Relaxed structures: Ru

The amount of Co in Ru was varied, by putting it in place of one Ru atom in cells of 36, 24 and 16 atoms. In each cell the atoms and the lattice relaxed.

Co substituting for Ru in Ru (P63/mmc), 2.78% Co, spin-polarized, relaxed in PBE (Quantum ESPRESSO):
{"group": "P-6m2", "cell": {"a": 8.141, "c": 8.57}, "sites": [["Co", "1a", 0, 0, 0], ["Ru", "1b", 0, 0, 0.5], ["Ru", "1c", "1/3", "2/3", 0], ["Ru", "1d", "1/3", "2/3", 0.5], ["Ru", "1e", "2/3", "1/3", 0], ["Ru", "1f", "2/3", "1/3", 0.5], ["Ru", "6l", 0.333, 0.0001, 0], ["Ru", "6m", 0.0007, 0.3334, 0.5], ["Ru", "6n", 0.11, 0.2201, 0.2487], ["Ru", "6n", 0.1112, 0.5556, 0.2498], ["Ru", "6n", 0.4445, 0.2223, 0.2504]]}

Co substituting for Ru in Ru (P63/mmc), 4.17% Co, spin-polarized, relaxed in PBE (Quantum ESPRESSO):
{"group": "R32", "cell": {"a": 9.393, "c": 12.837}, "sites": [["Co", "3a", 0, 0, 0], ["Ru", "6c", 0, 0, 0.3336], ["Ru", "9d", 0, 0.4994, 0], ["Ru", "9e", 0, 0.1666, 0.5], ["Ru", "9e", 0, 0.6666, 0.5], ["Ru", "18f", 0.0002, 0.1647, 0.1659], ["Ru", "18f", 0.0013, 0.5006, 0.6666]]}

Co substituting for Ru in Ru (P63/mmc), 6.25% Co, relaxed in PBE (Quantum ESPRESSO):
{"group": "Fmm2", "cell": {"a": 8.547, "b": 10.84, "c": 9.367}, "sites": [["Co", "4a", 0, 0, 0.958], ["Ru", "4a", 0, 0, 0.458], ["Ru", "8b", 0.25, 0.25, 0.2915], ["Ru", "8c", 0, 0.1234, 0.2074], ["Ru", "8c", 0, 0.1244, 0.7095], ["Ru", "8c", 0, 0.2499, 0.9592], ["Ru", "8d", 0.2481, 0, 0.7936], ["Ru", "16e", 0.2489, 0.1235, 0.0404]]}
